Computed properties of W2RuIr (I4/mmm)

W2RuIr was modelled from W2RuPt (I4/mmm) by replacing Pt by Ir.

Method
We optimised the atoms and lattice with plane-wave r2SCAN, keeping the symmetry. For comparison we relaxed it with the hybrid HSE06.

Computing times, on virtual CPUs of a shared AMD EPYC server
Method | k-points | One run
r2SCAN | 13×13×13 | 42 s on 1 CPU
r2SCAN+SOC | 13×13×13 | 81 s on 6 CPUs
HSE06 | 11×11×11 | 31 s on 8 CPUs
One run is the wall time to compute the 4-atom cell from scratch, at fixed geometry with those k-points, plus any analysis of its bands, orbitals and charges, which differs between methods.

The plasma energy is the unscreened one, from the bands' slopes on the Fermi surface, which was sampled on a fine grid of its own, and not on the k-mesh. It is not the plasmon's energy, which is shifted by transitions between bands. Among metals that have been measured, Drude fits to optical data mostly come within 10% of such values for simple and noble metals. They are up to about 40% lower for transition metals and their compounds, and lower still for strongly correlated ones. The mean over directions is a root mean square. Spin-orbit coupling can matter with Ir and W: in tests on metals with 5d elements, it lowered the plasma energy by 5% typically and 17% at most. The resistivity is only the part that phonons cause in a perfect, ordered crystal, by the Boltzmann equation with harmonic phonons and no thermal expansion. In tests, half of 74 compounds measured 1.1 to 2 times r2SCAN's value, or 1.2 to 2.1 times PBEsol's, in part from their defects. A quarter measured more, carbides often several times as much, and a few about a third less than was computed. Spin-orbit coupling is left out, and can matter with Ir or W: in tests with Ta, W, Re, Ir and Pt, leaving it out put the resistivity 4 to 36% low. The mean over directions is the inverse of the mean conductivity, and is near a polycrystal's value. HSE06 tends to make a metal's bands too wide and its moments too large, so a GGA is often nearer to measurement.

Structure
data_W2RuIr
_symmetry_space_group_name_H-M 'I4/mmm'
_symmetry_Int_Tables_number 139
_cell_length_a 3.917
_cell_length_b 3.917
_cell_length_c 7.718
_cell_angle_alpha 90
_cell_angle_beta 90
_cell_angle_gamma 90
loop_
_atom_site_label
_atom_site_fract_x
_atom_site_fract_y
_atom_site_fract_z
Ru1 0 0 0
W1 0 0.5 0.25
Ir1 0 0 0.5

Stability
At 0 K, r2SCAN finds no imaginary vibration in a supercell of 500 atoms, though the machine-learned potential SevenNet-l3i5 finds it unstable, with imaginary vibration in a supercell of 32 atoms (down to 60i cm⁻¹).

Properties
Formation energy (eV/atom): r2SCAN gives −0.125, HSE06 gives −0.151
Volume per atom (Å³): r2SCAN gives 14.81, HSE06 gives 14.64
Resistivity from phonons at 300 K (mean over directions), in μΩ cm: r2SCAN gives 11.5
Drude plasma energy (mean over directions), in eV: r2SCAN gives 7.81

It has no band gap in r2SCAN, and the states at the Fermi level are mainly W d and Ru d. It has none in HSE06 either.